Crystal record: BiSb3O6 (Pc)

BiSb3O6 was built from Bi2O3 (Pccn) by replacing 75% of the Bi by Sb in an ordered pattern.

Structure relaxed by r2SCAN in our DFT code. Also run on that structure: the hybrid HSE06 (our DFT code). Relaxed separately: PBEsol (our DFT code).

Computing times, on virtual CPUs of a shared AMD EPYC server
Method | k-points | One run
r2SCAN (our DFT code) | 5×2×4 | 2 min on 1 CPU
PBEsol (our DFT code) | 5×2×4 | 62 s on 1 CPU
r2SCAN+D3(BJ) (our DFT code) | 5×2×4 | 73 s on 1 CPU
TASK (VASP) | 5×2×4 | not given
HSE06 (our DFT code) | 3×1×2 | 65 s on 1 CPU
One run is the wall time to compute the 20-atom cell from scratch, at fixed geometry with those k-points, plus any analysis of its bands, orbitals and charges, which differs between methods.

Spin-orbit coupling is left out of the properties listed below, though the crystal holds Bi and Sb.

Method | Band gap (eV) | Formation energy (eV/atom) | Volume per atom (Å³) | Bulk modulus (GPa)
r2SCAN | 2.63 | −1.378 | 17.35 | n/a
HSE06 | 3.18 | n/a | n/a | n/a
PBEsol | 2.02 | −1.316 | 16.75 | 29

In r2SCAN the gap is direct; the valence edge is mainly O p and Sb s; the conduction edge is mainly Sb p and Bi p.

At 0 K, r2SCAN finds a vibration that is very soft or unstable, though PBEsol finds no imaginary vibration at the zone centre. Its r2SCAN energy of mixing from Bi2O3 and Sb2O3 in the Pccn structure is −6 meV/atom.

The crystal is monoclinic (Pc). Its primitive cell in extended XYZ format, in Å:
20
Lattice="5.0523 0.0079 0 0.0207 12.5554 0 0 0 5.4704" pbc="T T T"
O 3.918 9.529 2.8
O 1.381 3.247 2.67
O 1.287 3.103 5.361
O 3.823 9.384 0.109
O 3.178 7.038 4.674
O 1.697 5.542 0.775
O 4.234 11.823 4.696
O 0.641 0.756 0.797
O 0.756 5.557 3.543
O 4.313 6.996 1.883
O 1.776 0.715 3.587
O 3.293 11.839 1.927
Sb 2.788 7.865 0.986
Sb 2.271 4.661 4.499
Sb 4.807 10.943 0.972
Sb 0.252 1.583 4.485
Sb 0.244 4.668 1.798
Sb 2.781 10.95 3.673
Bi 4.913 7.857 3.773
Bi 2.377 1.575 1.698